Relaxed structures: Ba2YSbO6

In Ba2YSbO6, one Sb atom in 4 was replaced by Mo, Sn or Bi. All runs used one cell of 40 atoms, in which the atoms and the lattice relaxed.

Ba2YSbO6 (Fm-3m), relaxed in r2SCAN+rVV10:
{"group": "Fm-3m", "cell": {"a": 8.407}, "sites": [["Ba", "8c", 0.25, 0.25, 0.25], ["O", "24e", 0, 0, 0.2637], ["Sb", "4b", 0, 0, 0.5], ["Y", "4a", 0, 0, 0]]}

Mo substituting for Sb in Ba2YSbO6 (Fm-3m), 1 in 4, spin-polarized, relaxed in r2SCAN:
{"group": "Pm-3m", "cell": {"a": 8.427}, "sites": [["Ba", "8g", 0.2511, 0.2511, 0.2511], ["Mo", "1b", 0.5, 0.5, 0.5], ["O", "6e", 0, 0, 0.2641], ["O", "6f", 0.2656, 0.5, 0.5], ["O", "12h", 0, 0.2363, 0.5], ["Sb", "3d", 0, 0, 0.5], ["Y", "1a", 0, 0, 0], ["Y", "3c", 0, 0.5, 0.5]]}

Mo substituting for Sb in Ba2YSbO6 (Fm-3m), 1 in 4, spin-polarized, relaxed in PBEsol:
{"group": "Pm-3m", "cell": {"a": 8.386}, "sites": [["Ba", "8g", 0.2514, 0.2514, 0.2514], ["Mo", "1b", 0.5, 0.5, 0.5], ["O", "6e", 0, 0, 0.2628], ["O", "6f", 0.2654, 0.5, 0.5], ["O", "12h", 0, 0.2377, 0.5], ["Sb", "3d", 0, 0, 0.5], ["Y", "1a", 0, 0, 0], ["Y", "3c", 0, 0.5, 0.5]]}

Mo substituting for Sb in Ba2YSbO6 (Fm-3m), 1 in 4, spin-polarized, relaxed in r2SCAN+rVV10:
{"group": "Pm-3m", "cell": {"a": 8.4}, "sites": [["Ba", "8g", 0.2511, 0.2511, 0.2511], ["Mo", "1b", 0.5, 0.5, 0.5], ["O", "6e", 0, 0, 0.2639], ["O", "6f", 0.2654, 0.5, 0.5], ["O", "12h", 0, 0.2364, 0.5], ["Sb", "3d", 0, 0, 0.5], ["Y", "1a", 0, 0, 0], ["Y", "3c", 0, 0.5, 0.5]]}

Sn substituting for Sb in Ba2YSbO6 (Fm-3m), 1 in 4, spin-polarized, relaxed in r2SCAN:
{"group": "Pm-3m", "cell": {"a": 8.463}, "sites": [["Ba", "8g", 0.2524, 0.2524, 0.2524], ["O", "6e", 0, 0, 0.2642], ["O", "6f", 0.2575, 0.5, 0.5], ["O", "12h", 0, 0.2351, 0.5], ["Sb", "3d", 0, 0, 0.5], ["Sn", "1b", 0.5, 0.5, 0.5], ["Y", "1a", 0, 0, 0], ["Y", "3c", 0, 0.5, 0.5]]}

Sn substituting for Sb in Ba2YSbO6 (Fm-3m), 1 in 4, spin-polarized, relaxed in PBEsol:
{"group": "Pm-3m", "cell": {"a": 8.425}, "sites": [["Ba", "8g", 0.2525, 0.2525, 0.2525], ["O", "6e", 0, 0, 0.2629], ["O", "6f", 0.2566, 0.5, 0.5], ["O", "12h", 0, 0.2365, 0.5], ["Sb", "3d", 0, 0, 0.5], ["Sn", "1b", 0.5, 0.5, 0.5], ["Y", "1a", 0, 0, 0], ["Y", "3c", 0, 0.5, 0.5]]}

Sn substituting for Sb in Ba2YSbO6 (Fm-3m), 1 in 4, spin-polarized, relaxed in r2SCAN+rVV10:
{"group": "Pm-3m", "cell": {"a": 8.436}, "sites": [["Ba", "8g", 0.2523, 0.2523, 0.2523], ["O", "6e", 0, 0, 0.2641], ["O", "6f", 0.2575, 0.5, 0.5], ["O", "12h", 0, 0.2353, 0.5], ["Sb", "3d", 0, 0, 0.5], ["Sn", "1b", 0.5, 0.5, 0.5], ["Y", "1a", 0, 0, 0], ["Y", "3c", 0, 0.5, 0.5]]}

Bi substituting for Sb in Ba2YSbO6 (Fm-3m), 1 in 4, relaxed in r2SCAN:
40
Lattice="-8.4643 -0.0019 0 0 -0.0077 8.4889 0.0019 8.4707 -0.0077" pbc="T T T"
O -8.372 2.234 0.002
O -4.138 6.48 0.012
O -6.233 8.379 0.034
O -1.991 4.143 0.101
O -4.188 0.023 1.993
O -8.357 4.245 1.989
Ba -6.365 2.107 2.1
Ba -2.108 2.104 2.104
Ba -6.363 6.371 2.088
Ba -2.098 6.376 2.086
O -4.364 4.201 2.168
O -0.046 8.458 2.228
O -2.172 4.465 4.111
Y -4.235 -0.003 4.241
Sb -0.002 -0.002 4.241
O -6.478 0.189 4.195
O -0.195 1.988 4.229
Bi -4.234 4.233 4.237
Y -0.001 4.234 4.237
O -4.469 6.296 4.215
O -8.272 6.477 4.245
O -3.998 2.169 4.259
O -1.989 8.276 4.279
O -6.295 4.001 4.363
O -8.421 0.008 6.246
O -4.104 4.264 6.307
Ba -6.369 2.089 6.388
Ba -2.104 2.095 6.386
Ba -6.36 6.362 6.37
Ba -2.102 6.359 6.374
O -0.11 4.22 6.485
O -4.28 8.442 6.481
O -2.234 0.087 8.44
O -6.476 4.323 8.373
Sb -4.234 -0.007 8.485
Y -0.002 -0.006 8.485
O -4.329 1.985 8.462
Y -4.234 4.229 8.481
Sb -0.001 4.23 8.481
O -0.095 6.231 8.472

Bi substituting for Sb in Ba2YSbO6 (Fm-3m), 1 in 4, relaxed in PBEsol:
40
Lattice="-8.4146 -0.0068 0.0009 -0.0009 -0.0172 8.4524 0.0068 8.4306 -0.0172" pbc="T T T"
O -8.268 2.208 0.005
O -4.055 6.436 0.023
O -6.202 8.285 0.064
O -1.986 4.071 0.17
O -4.122 0.04 1.998
O -8.231 4.23 1.987
Ba -6.327 2.091 2.088
Ba -2.097 2.086 2.099
O -4.424 4.149 2.146
Ba -6.326 6.333 2.069
Ba -2.077 6.356 2.06
O -0.08 8.403 2.197
O -2.151 4.493 4.008
O -6.431 0.234 4.141
Y -4.21 -0.01 4.223
Sb -0.003 -0.007 4.223
O -0.249 1.985 4.202
Bi -4.207 4.205 4.215
Y 0.001 4.209 4.214
O -4.507 6.266 4.176
O -8.165 6.426 4.227
O -3.907 2.144 4.253
O -1.983 8.177 4.288
O -6.263 3.918 4.421
O -8.334 0.007 6.232
O -3.989 4.262 6.283
Ba -6.316 6.325 6.33
Ba -2.086 6.32 6.341
Ba -6.336 2.055 6.369
Ba -2.088 2.077 6.36
O -0.183 4.181 6.442
O -4.291 8.37 6.431
O -6.427 4.339 8.259
Sb -4.211 -0.019 8.449
Y -0.003 -0.015 8.449
O -2.212 0.126 8.365
O -4.359 1.975 8.406
Y -4.207 4.197 8.441
Sb 0 4.2 8.44
O -0.145 6.203 8.424

Bi substituting for Sb in Ba2YSbO6 (Fm-3m), 1 in 4, relaxed in r2SCAN+rVV10:
40
Lattice="-8.4347 -0.0022 -0.0002 0.0002 -0.0089 8.4608 0.0022 8.4423 -0.0089" pbc="T T T"
O -8.342 2.225 0.001
O -4.122 6.456 0.012
O -6.212 8.349 0.035
O -1.986 4.128 0.105
O -4.17 0.024 1.989
O -8.324 4.231 1.983
Ba -6.342 2.099 2.093
Ba -2.1 2.097 2.097
Ba -6.341 6.348 2.08
Ba -2.092 6.355 2.078
O -4.354 4.185 2.159
O -0.048 8.429 2.218
O -2.163 4.451 4.091
Y -4.22 -0.003 4.227
Sb -0.002 -0.002 4.227
O -6.453 0.189 4.179
O -0.195 1.983 4.215
O -3.981 2.16 4.246
Bi -4.218 4.218 4.222
Y -0.001 4.219 4.222
O -4.456 6.275 4.199
O -8.242 6.452 4.229
O -1.984 8.246 4.266
O -6.274 3.984 4.354
O -8.389 0.007 6.227
O -4.083 4.25 6.286
Ba -6.337 6.338 6.348
Ba -6.345 2.08 6.367
Ba -2.096 2.087 6.365
Ba -2.095 6.336 6.352
O -0.113 4.205 6.461
O -4.267 8.411 6.456
O -6.451 4.307 8.34
O -2.225 0.086 8.409
O -4.315 1.979 8.432
O -0.095 6.211 8.443
Sb -4.219 -0.008 8.457
Y -0.002 -0.007 8.457
Y -4.218 4.213 8.453
Sb -0.001 4.214 8.453
